K2Mn6O13 (C2/m)

The starting structure is that of Rb2Ti6O13 (C2/m), with Ti replaced by Mn, and Rb replaced by K.

VASP relaxed the atoms and the lattice in PBE+U, with PBE PAW potentials (O, K_sv, Mn_pv), a 520 eV cutoff, Gaussian smearing of 0.05 eV, U = 3.9 eV on Mn d and 6×6×3 k-points along the computed cell's own vectors. r2SCAN was run once at that geometry, with no U, from the same starting spins. The spins are collinear and spin–orbit coupling is left out, so no moment has an orbital part. An atom's moment is the part within a sphere round it, so the atoms' moments needn't add up to the cell's. In a test, such moments on V to Ni lay typically 0.2 to 0.4 μB from measured ordered moments. In a test, a search of spin orders like the one below ended with antiparallel spins for three in four known antiferromagnets, and with parallel ones for seven in eight ferromagnets.

Computing times, on virtual CPUs of a shared Intel Xeon server
Method | k-points | Work | Runs | Total CPU time
PBE+U (VASP) | 6×6×3 | 1 cell of 21 atoms, relaxed | 5 | 5.5 h
r2SCAN (VASP) | 6×6×3 | 1 cell of 21 atoms, fixed geometry | 1 | 2.3 h
A total includes any relaxation, mostly from another method's geometry, and further runs for band edges, spin states, other properties or references, whose cells and meshes can differ.

In a metal, r2SCAN tends to overstate moments. The PBE+U formation energy is against the pure elements, each relaxed by the same method but with no U on Mn. It includes the fitted corrections of Wang et al. (2021) that the Materials Project uses: −0.687 eV for each O and −1.668 eV for each Mn. In a test on known compounds, such values lay typically 0.05 eV per atom from measured enthalpies, and over 0.18 in one case of ten. It doesn't show whether the crystal is stable against other compounds.

The crystal is monoclinic, C2/m (No. 12), with a = 15.349 Å, b = 3.876 Å, c = 8.876 Å, β = 99.8°. These and the sites are of the conventional cell, and the computed one has 21 atoms.

Element | Site | Position | Spin moment in PBE+U (μB) | Spin moment in r2SCAN (μB)
O | 2a | 0, 0, 0 | −0.13 | 0.06
O | 4i | 0.2384, 0, 0.2372 | −0.18 | −0.08
O | 4i | 0.0791, 0, 0.2879 | −0.11 | 0.04
O | 4i | 0.2952, 0, 0.5772 | −0.13 | −0.04
O | 4i | 0.1338, 0, 0.6069 | −0.10 | 0.04
O | 4i | 0.6481, 0, 0.1053 | −0.19 | −0.03
O | 4i | 0.8429, 0, 0.1007 | −0.13 | 0.11
K | 4i | 0.4564, 0, 0.2490 | 0.00 | 0.00
Mn | 4i | 0.1195, 0, 0.0937 | 3.36 | 3.00
Mn | 4i | 0.1779, 0, 0.4301 | 3.16 | 2.84
Mn | 4i | 0.7649, 0, 0.2312 | 3.27 | 2.85

Net spin moment of the 21-atom cell: PBE+U gives 18.00 μB, r2SCAN gives 18.00 μB
Formation energy: PBE+U gives −1.793 eV/atom
Volume: PBE+U gives 12.39 Å³ per atom

In PBE+U the state given has parallel spins, and no gap or one of under 0.1 eV. Its spins started with sizes of 5 μB on Mn. The crystal was first relaxed from a start with parallel spins, and two other patterns of signs were then tried at that geometry. The first state is the one given. The nearest other had antiparallel spins that cancel, and lay 20 meV per atom of Mn above it. An order that wasn't tried may lie lower. The relaxation kept the symmetry of the atoms and their starting spins. Any distortions of under 0.02 Å were then averaged out.